Orthorhombic La2AgAu from first principles

This crystal was built from La2PtAu (Amm2) by replacing Pt by Ag.

Method
Structure relaxed by r2SCAN in our DFT code. Relaxed separately: PBEsol (our DFT code).

Computing times, on virtual CPUs of a shared AMD EPYC server
Method | k-points | One run
r2SCAN (our DFT code) | 8×9×9 | 1.7 min on 1 CPU
PBEsol (our DFT code) | 8×9×9 | 64 s on 1 CPU
revTPSS (VASP) | 8×9×9 | not given
HSE06 (our DFT code) | 7×7×7 | 81 s on 4 CPUs
One run is the wall time to compute the 4-atom cell from scratch, at fixed geometry with those k-points, plus any analysis of its bands, orbitals and charges, which differs between methods.

The plasma energy is the unscreened one, from the bands' slopes on the Fermi surface, which was sampled on a fine grid of its own, and not on the k-mesh. It is not the plasmon's energy, which is shifted by transitions between bands. Among metals that have been measured, Drude fits to optical data mostly come within 10% of such values for simple and noble metals. They are up to about 40% lower for transition metals and their compounds, and lower still for strongly correlated ones. The mean over directions is a root mean square. Spin-orbit coupling can matter with Au: in tests on metals with 5d elements, it lowered the plasma energy by 5% typically and 17% at most. The resistivity is only the part that phonons cause in a perfect, ordered crystal, by the Boltzmann equation with harmonic phonons and no thermal expansion. In tests, half of 74 compounds measured 1.1 to 2 times r2SCAN's value, or 1.2 to 2.1 times PBEsol's, in part from their defects. A quarter measured more, carbides often several times as much, and a few about a third less than was computed. Spin-orbit coupling is left out, and can matter with Au: in tests with Ta, W, Re, Ir and Pt, leaving it out put the resistivity 4 to 36% low. The mean over directions is the inverse of the mean conductivity, and is near a polycrystal's value.

Structure
data_La2AgAu
_symmetry_space_group_name_H-M 'Amm2'
_symmetry_Int_Tables_number 38
_cell_length_a 4.868
_cell_length_b 3.995
_cell_length_c 11.59
_cell_angle_alpha 90
_cell_angle_beta 90
_cell_angle_gamma 90
loop_
_atom_site_label
_atom_site_fract_x
_atom_site_fract_y
_atom_site_fract_z
La1 0 0 0.0012
La2 0.5 0 0.2732
Ag1 0 0 0.7183
Au1 0.5 0 0.5552

Properties
Property | Method and value
Formation energy (eV/atom) | r2SCAN gives −0.583, PBEsol gives −0.507
Volume per atom (Å³) | r2SCAN gives 28.17, PBEsol gives 26.92
Resistivity from phonons at 300 K (mean over directions), in μΩ cm | r2SCAN gives 36.3, PBEsol gives 45.6
Drude plasma energy (mean over directions), in eV | r2SCAN gives 3.49, PBEsol gives 3.32

It has no band gap in r2SCAN. It has none in HSE06 either.

Stability
At 0 K, r2SCAN finds no imaginary vibration in a supercell of 192 atoms.